Relaxed structures: YP

In YP, one P atom in 16 was replaced by S or Te. All runs used one cell of 32 atoms, in which the atoms and the lattice relaxed.

YP (Fm-3m), relaxed in MS-PBEl (VASP):
{"group": "Fm-3m", "cell": {"a": 5.699}, "sites": [["P", "4a", 0, 0, 0], ["Y", "4b", 0, 0, 0.5]]}

S substituting for P in YP (Fm-3m), 1 in 16, relaxed in r2SCAN (VASP):
{"group": "Im-3m", "cell": {"a": 11.345}, "sites": [["P", "6b", 0, 0, 0.5], ["P", "24h", 0, 0.2492, 0.2492], ["S", "2a", 0, 0, 0], ["Y", "8c", 0.25, 0.25, 0.25], ["Y", "12d", 0, 0.25, 0.5], ["Y", "12e", 0, 0, 0.253]]}

S substituting for P in YP (Fm-3m), 1 in 16, relaxed in PBEsol (Quantum ESPRESSO):
{"group": "Im-3m", "cell": {"a": 11.19}, "sites": [["P", "6b", 0, 0, 0.5], ["P", "24h", 0, 0.2493, 0.2493], ["S", "2a", 0, 0, 0], ["Y", "8c", 0.25, 0.25, 0.25], ["Y", "12d", 0, 0.25, 0.5], ["Y", "12e", 0, 0, 0.2521]]}

S substituting for P in YP (Fm-3m), 1 in 16, relaxed in MS-PBEl (VASP):
{"group": "Im-3m", "cell": {"a": 11.38}, "sites": [["P", "6b", 0, 0, 0.5], ["P", "24h", 0, 0.2492, 0.2492], ["S", "2a", 0, 0, 0], ["Y", "8c", 0.25, 0.25, 0.25], ["Y", "12d", 0, 0.25, 0.5], ["Y", "12e", 0, 0, 0.2532]]}

Te substituting for P in YP (Fm-3m), 1 in 16, relaxed in r2SCAN (VASP):
{"group": "Im-3m", "cell": {"a": 11.425}, "sites": [["P", "6b", 0, 0, 0.5], ["P", "24h", 0, 0.25, 0.25], ["Te", "2a", 0, 0, 0], ["Y", "8c", 0.25, 0.25, 0.25], ["Y", "12d", 0, 0.25, 0.5], ["Y", "12e", 0, 0, 0.2618]]}

Te substituting for P in YP (Fm-3m), 1 in 16, relaxed in PBEsol (Quantum ESPRESSO):
{"group": "Im-3m", "cell": {"a": 11.268}, "sites": [["P", "6b", 0, 0, 0.5], ["P", "24h", 0, 0.25, 0.25], ["Te", "2a", 0, 0, 0], ["Y", "8c", 0.25, 0.25, 0.25], ["Y", "12d", 0, 0.25, 0.5], ["Y", "12e", 0, 0, 0.2613]]}

Te substituting for P in YP (Fm-3m), 1 in 16, relaxed in MS-PBEl (VASP):
{"group": "Im-3m", "cell": {"a": 11.457}, "sites": [["P", "6b", 0, 0, 0.5], ["P", "24h", 0, 0.25, 0.25], ["Te", "2a", 0, 0, 0], ["Y", "8c", 0.25, 0.25, 0.25], ["Y", "12d", 0, 0.25, 0.5], ["Y", "12e", 0, 0, 0.2618]]}
